Relaxed structures: Mg5Pd4Sn

In Mg5Pd4Sn, one Mg atom in 20 (site 3 of 3) was replaced by Al, Ca or In. All runs used one cell of 40 atoms, in which the atoms and the lattice relaxed.

Mg5Pd4Sn (P4/mmm), relaxed in PBEsol:
{"group": "P4/mmm", "cell": {"a": 3.114, "c": 17.614}, "sites": [["Mg", "1a", 0, 0, 0], ["Mg", "2g", 0, 0, 0.1807], ["Mg", "2g", 0, 0, 0.3628], ["Pd", "2h", 0.5, 0.5, 0.0898], ["Pd", "2h", 0.5, 0.5, 0.2725], ["Sn", "1d", 0.5, 0.5, 0.5]]}

Mg5Pd4Sn (P4/mmm), relaxed in r2SCAN+D3(BJ):
{"group": "P4/mmm", "cell": {"a": 3.099, "c": 17.555}, "sites": [["Mg", "1a", 0, 0, 0], ["Mg", "2g", 0, 0, 0.1807], ["Mg", "2g", 0, 0, 0.363], ["Pd", "2h", 0.5, 0.5, 0.0898], ["Pd", "2h", 0.5, 0.5, 0.2726], ["Sn", "1d", 0.5, 0.5, 0.5]]}

Al substituting for Mg (site 3 of 3) in Mg5Pd4Sn (P4/mmm), 1 in 20, relaxed in r2SCAN:
{"group": "I4mm", "cell": {"a": 6.252, "c": 35.351}, "sites": [["Al", "2a", 0, 0, 0.1722], ["Mg", "2a", 0, 0, 0], ["Mg", "2a", 0, 0, 0.0889], ["Mg", "2a", 0, 0, 0.3193], ["Mg", "2a", 0, 0, 0.4097], ["Mg", "2a", 0, 0, 0.5001], ["Mg", "2a", 0, 0, 0.5904], ["Mg", "2a", 0, 0, 0.6821], ["Mg", "2a", 0, 0, 0.8187], ["Mg", "2a", 0, 0, 0.9099], ["Mg", "4b", 0, 0.5, 0.0002], ["Mg", "4b", 0, 0.5, 0.0906], ["Mg", "4b", 0, 0.5, 0.1823], ["Mg", "4b", 0, 0.5, 0.3191], ["Mg", "4b", 0, 0.5, 0.4099], ["Pd", "8c", 0.2482, 0.2482, 0.1371], ["Pd", "8c", 0.2493, 0.2493, 0.5451], ["Pd", "8c", 0.2496, 0.2496, 0.864], ["Pd", "8c", 0.2499, 0.2499, 0.4553], ["Sn", "8c", 0.2477, 0.2477, 0.2497]]}

Al substituting for Mg (site 3 of 3) in Mg5Pd4Sn (P4/mmm), 1 in 20, relaxed in PBEsol:
{"group": "I4mm", "cell": {"a": 6.231, "c": 35.119}, "sites": [["Al", "2a", 0, 0, 0.1742], ["Mg", "2a", 0, 0, 0.0002], ["Mg", "2a", 0, 0, 0.0894], ["Mg", "2a", 0, 0, 0.3186], ["Mg", "2a", 0, 0, 0.4095], ["Mg", "2a", 0, 0, 0.5002], ["Mg", "2a", 0, 0, 0.591], ["Mg", "2a", 0, 0, 0.6823], ["Mg", "2a", 0, 0, 0.818], ["Mg", "2a", 0, 0, 0.9096], ["Mg", "4b", 0, 0.5, 0.0003], ["Mg", "4b", 0, 0.5, 0.0909], ["Mg", "4b", 0, 0.5, 0.1827], ["Mg", "4b", 0, 0.5, 0.3184], ["Mg", "4b", 0, 0.5, 0.4096], ["Pd", "8c", 0.2475, 0.2475, 0.1375], ["Pd", "8c", 0.2493, 0.2493, 0.5453], ["Pd", "8c", 0.2496, 0.2496, 0.8636], ["Pd", "8c", 0.2499, 0.2499, 0.4552], ["Sn", "8c", 0.2476, 0.2476, 0.2492]]}

Ca substituting for Mg (site 3 of 3) in Mg5Pd4Sn (P4/mmm), 1 in 20, relaxed in r2SCAN:
{"group": "I4mm", "cell": {"a": 6.289, "c": 35.49}, "sites": [["Ca", "2a", 0, 0, 0.1859], ["Mg", "2a", 0, 0, 0.0896], ["Mg", "2a", 0, 0, 0.3201], ["Mg", "2a", 0, 0, 0.4103], ["Mg", "2a", 0, 0, 0.4995], ["Mg", "2a", 0, 0, 0.5876], ["Mg", "2a", 0, 0, 0.6807], ["Mg", "2a", 0, 0, 0.8207], ["Mg", "2a", 0, 0, 0.9102], ["Mg", "2a", 0, 0, 0.9993], ["Mg", "4b", 0, 0.5, 0.0886], ["Mg", "4b", 0, 0.5, 0.1786], ["Mg", "4b", 0, 0.5, 0.3205], ["Mg", "4b", 0, 0.5, 0.4102], ["Mg", "4b", 0, 0.5, 0.4994], ["Pd", "8c", 0.2444, 0.2444, 0.6336], ["Pd", "8c", 0.249, 0.249, 0.0438], ["Pd", "8c", 0.2496, 0.2496, 0.365], ["Pd", "8c", 0.2499, 0.2499, 0.4552], ["Sn", "8c", 0.2455, 0.2455, 0.7528]]}

Ca substituting for Mg (site 3 of 3) in Mg5Pd4Sn (P4/mmm), 1 in 20, relaxed in PBEsol:
{"group": "I4mm", "cell": {"a": 6.26, "c": 35.317}, "sites": [["Ca", "2a", 0, 0, 0.1858], ["Mg", "2a", 0, 0, 0.09], ["Mg", "2a", 0, 0, 0.3195], ["Mg", "2a", 0, 0, 0.4101], ["Mg", "2a", 0, 0, 0.4995], ["Mg", "2a", 0, 0, 0.5878], ["Mg", "2a", 0, 0, 0.6814], ["Mg", "2a", 0, 0, 0.8201], ["Mg", "2a", 0, 0, 0.91], ["Mg", "2a", 0, 0, 0.9993], ["Mg", "4b", 0, 0.5, 0.0889], ["Mg", "4b", 0, 0.5, 0.1795], ["Mg", "4b", 0, 0.5, 0.3199], ["Mg", "4b", 0, 0.5, 0.41], ["Mg", "4b", 0, 0.5, 0.4995], ["Pd", "8c", 0.2441, 0.2441, 0.634], ["Pd", "8c", 0.2488, 0.2488, 0.0439], ["Pd", "8c", 0.2496, 0.2496, 0.3647], ["Pd", "8c", 0.2499, 0.2499, 0.4551], ["Sn", "8c", 0.2461, 0.2461, 0.7525]]}

In substituting for Mg (site 3 of 3) in Mg5Pd4Sn (P4/mmm), 1 in 20, relaxed in r2SCAN:
{"group": "I4mm", "cell": {"a": 6.276, "c": 35.433}, "sites": [["In", "2a", 0, 0, 0.1783], ["Mg", "2a", 0, 0, 0.0892], ["Mg", "2a", 0, 0, 0.3201], ["Mg", "2a", 0, 0, 0.4101], ["Mg", "2a", 0, 0, 0.4999], ["Mg", "2a", 0, 0, 0.5885], ["Mg", "2a", 0, 0, 0.6817], ["Mg", "2a", 0, 0, 0.8201], ["Mg", "2a", 0, 0, 0.9102], ["Mg", "2a", 0, 0, 0.9995], ["Mg", "4b", 0, 0.5, 0.0893], ["Mg", "4b", 0, 0.5, 0.1807], ["Mg", "4b", 0, 0.5, 0.3202], ["Mg", "4b", 0, 0.5, 0.4102], ["Mg", "4b", 0, 0.5, 0.4998], ["Pd", "8c", 0.2447, 0.2447, 0.6348], ["Pd", "8c", 0.2491, 0.2491, 0.0443], ["Pd", "8c", 0.2497, 0.2497, 0.4553], ["Pd", "8c", 0.25, 0.25, 0.8648], ["Sn", "8c", 0.2497, 0.2497, 0.7512]]}

In substituting for Mg (site 3 of 3) in Mg5Pd4Sn (P4/mmm), 1 in 20, relaxed in PBEsol:
{"group": "I4mm", "cell": {"a": 6.253, "c": 35.223}, "sites": [["In", "2a", 0, 0, 0.1794], ["Mg", "2a", 0, 0, 0.0896], ["Mg", "2a", 0, 0, 0.3195], ["Mg", "2a", 0, 0, 0.41], ["Mg", "2a", 0, 0, 0.5], ["Mg", "2a", 0, 0, 0.5888], ["Mg", "2a", 0, 0, 0.682], ["Mg", "2a", 0, 0, 0.8197], ["Mg", "2a", 0, 0, 0.9101], ["Mg", "2a", 0, 0, 0.9996], ["Mg", "4b", 0, 0.5, 0.0896], ["Mg", "4b", 0, 0.5, 0.181], ["Mg", "4b", 0, 0.5, 0.3197], ["Mg", "4b", 0, 0.5, 0.4101], ["Mg", "4b", 0, 0.5, 0.4999], ["Pd", "8c", 0.2454, 0.2454, 0.6351], ["Pd", "8c", 0.2491, 0.2491, 0.0445], ["Pd", "8c", 0.2497, 0.2497, 0.4553], ["Pd", "8c", 0.25, 0.25, 0.3646], ["Sn", "8c", 0.2498, 0.2498, 0.7509]]}

In substituting for Mg (site 3 of 3) in Mg5Pd4Sn (P4/mmm), 1 in 20, relaxed in r2SCAN+D3(BJ):
{"group": "I4mm", "cell": {"a": 6.223, "c": 35.149}, "sites": [["In", "2a", 0, 0, 0.1791], ["Mg", "2a", 0, 0, 0.0894], ["Mg", "2a", 0, 0, 0.3195], ["Mg", "2a", 0, 0, 0.41], ["Mg", "2a", 0, 0, 0.4999], ["Mg", "2a", 0, 0, 0.5887], ["Mg", "2a", 0, 0, 0.6822], ["Mg", "2a", 0, 0, 0.8196], ["Mg", "2a", 0, 0, 0.91], ["Mg", "2a", 0, 0, 0.9995], ["Mg", "4b", 0, 0.5, 0.0895], ["Mg", "4b", 0, 0.5, 0.1812], ["Mg", "4b", 0, 0.5, 0.3196], ["Mg", "4b", 0, 0.5, 0.41], ["Mg", "4b", 0, 0.5, 0.4998], ["Pd", "8c", 0.2448, 0.2448, 0.635], ["Pd", "8c", 0.2491, 0.2491, 0.0444], ["Pd", "8c", 0.2497, 0.2497, 0.4552], ["Pd", "8c", 0.2499, 0.2499, 0.3645], ["Sn", "8c", 0.2496, 0.2496, 0.7513]]}
